Computed properties of Pb3ZnS2Se2 (I4/mmm)

This crystal was modelled from Cd3ZnS2Se2 (I4/mmm; itself made from CdS by substitution) by replacing Cd by Pb.

PBE: plane-wave DFT (VASP), gave the structure
PET-OMAD-S: machine-learned potential, relaxed for itself
LAK: meta-GGA DFT (VASP), at the PBE geometry

Computing times, on virtual CPUs of a shared server
Method | k-points | One run
PBE (VASP) | 9×9×9 | 3.3 min on 4 CPUs
LAK (VASP) | 9×9×9 | 12 min on 2 CPUs
PET-OMAD-S | n/a | under 1 s on 1 CPU
One run is the wall time to compute the 8-atom cell from scratch, at fixed geometry with those k-points, plus any analysis of its bands, orbitals and charges, which differs between methods.

A machine-learned potential finds that this structure, once disturbed, distorts and gains at least 65 meV per atom. Spin-orbit coupling is left out of the properties listed below, though the crystal holds Pb. The formation energy's elemental references include the S8 molecule.

The crystal is tetragonal (I4/mmm). Its primitive cell in extended XYZ format, in Å:
8
Lattice="-2.9845 2.9845 5.9048 2.9845 -2.9845 5.9048 2.9845 2.9845 -5.9048" pbc="T T T"
S 0 0 2.488
S 0 0 9.321
Zn 0 0 0
Se 2.985 0 0
Se 0 2.985 0
Pb 0 2.985 2.952
Pb 2.985 0 2.952
Pb 0 0 5.905

Zn has 2 S at 2.49 and 4 Se at 2.98 Å.

Band gap (eV): PBE gives 0.29, LAK gives 0.77
Formation energy (eV/atom): PBE gives −0.450, PET-OMAD-S gives −0.443
Volume per atom (Å³): PBE gives 26.30, PET-OMAD-S gives 24.95
Bulk modulus (GPa): PET-OMAD-S gives 54

The PBE gap is so narrow that the bands may be crossed or inverted.

At 0 K, PET-OMAD-S finds it unstable, with imaginary vibration at the zone centre (down to 93i cm⁻¹).